Relaxed structures: TaW3

In TaW3, every Ta atom was replaced by Ti or Mo. Each began in the structure of TaW3, and the atoms and the lattice relaxed within its symmetry.

TaW3 (Immm), relaxed in OFR2 (VASP):
{"group": "Immm", "cell": {"a": 3.184, "b": 4.503, "c": 9.02}, "sites": [["Ta", "2a", 0, 0, 0], ["W", "2c", 0, 0, 0.5], ["W", "4j", 0, 0.5, 0.2468]]}

TiW3 (Immm), relaxed in OFR2 (VASP):
{"group": "Immm", "cell": {"a": 3.149, "b": 4.433, "c": 8.979}, "sites": [["Ti", "2a", 0, 0, 0], ["W", "2c", 0, 0, 0.5], ["W", "4j", 0, 0.5, 0.2443]]}

TiW3 (Immm), relaxed in rev-vdW-DF2 (CP2K):
{"group": "Immm", "cell": {"a": 3.156, "b": 4.454, "c": 8.996}, "sites": [["Ti", "2a", 0, 0, 0], ["W", "2c", 0, 0, 0.5], ["W", "4j", 0, 0.5, 0.2448]]}

MoW3 (Immm), relaxed in r2SCAN+SOC (our DFT code):
{"group": "Immm", "cell": {"a": 3.165, "b": 4.475, "c": 8.953}, "sites": [["Mo", "2a", 0, 0, 0], ["W", "2c", 0, 0, 0.5], ["W", "4j", 0, 0.5, 0.2503]]}

MoW3 (Immm), relaxed in OFR2 (VASP):
{"group": "Immm", "cell": {"a": 3.153, "b": 4.461, "c": 8.925}, "sites": [["Mo", "2a", 0, 0, 0], ["W", "2c", 0, 0, 0.5], ["W", "4j", 0, 0.5, 0.2501]]}

MoW3 (Immm), relaxed in rev-vdW-DF2 (CP2K):
{"group": "Immm", "cell": {"a": 3.161, "b": 4.475, "c": 8.953}, "sites": [["Mo", "2a", 0, 0, 0], ["W", "2c", 0, 0, 0.5], ["W", "4j", 0, 0.5, 0.25]]}

MoW3 (Immm), held on the lattice of TaW3, relaxed in r2SCAN (our DFT code):
{"group": "Immm", "cell": {"a": 3.194, "b": 4.517, "c": 9.051}, "sites": [["Mo", "2a", 0, 0, 0], ["W", "2c", 0, 0, 0.5], ["W", "4j", 0, 0.5, 0.25]]}

MoW3 (Immm), held on the lattice of TaW3, relaxed in PBEsol (our DFT code):
{"group": "Immm", "cell": {"a": 3.179, "b": 4.495, "c": 9.002}, "sites": [["Mo", "2a", 0, 0, 0], ["W", "2c", 0, 0, 0.5], ["W", "4j", 0, 0.5, 0.25]]}

MoW3 (Immm), held on the lattice of TaW3, relaxed in r2SCAN+SOC (our DFT code):
{"group": "Immm", "cell": {"a": 3.195, "b": 4.517, "c": 9.056}, "sites": [["Mo", "2a", 0, 0, 0], ["W", "2c", 0, 0, 0.5], ["W", "4j", 0, 0.5, 0.2502]]}

MoW3 (Immm), held on the lattice of TaW3, relaxed in OFR2 (VASP):
{"group": "Immm", "cell": {"a": 3.184, "b": 4.503, "c": 9.02}, "sites": [["Mo", "2a", 0, 0, 0], ["W", "2c", 0, 0, 0.5], ["W", "4j", 0, 0.5, 0.25]]}

MoW3 (Immm), held on the lattice of TaW3, relaxed in HSE06 (our DFT code):
{"group": "Immm", "cell": {"a": 3.191, "b": 4.507, "c": 9.042}, "sites": [["Mo", "2a", 0, 0, 0], ["W", "2c", 0, 0, 0.5], ["W", "4j", 0, 0.5, 0.2505]]}

MoW3 (Immm), held on the lattice of TaW3, relaxed in rev-vdW-DF2 (CP2K):
{"group": "Immm", "cell": {"a": 3.194, "b": 4.516, "c": 9.045}, "sites": [["Mo", "2a", 0, 0, 0], ["W", "2c", 0, 0, 0.5], ["W", "4j", 0, 0.5, 0.2499]]}
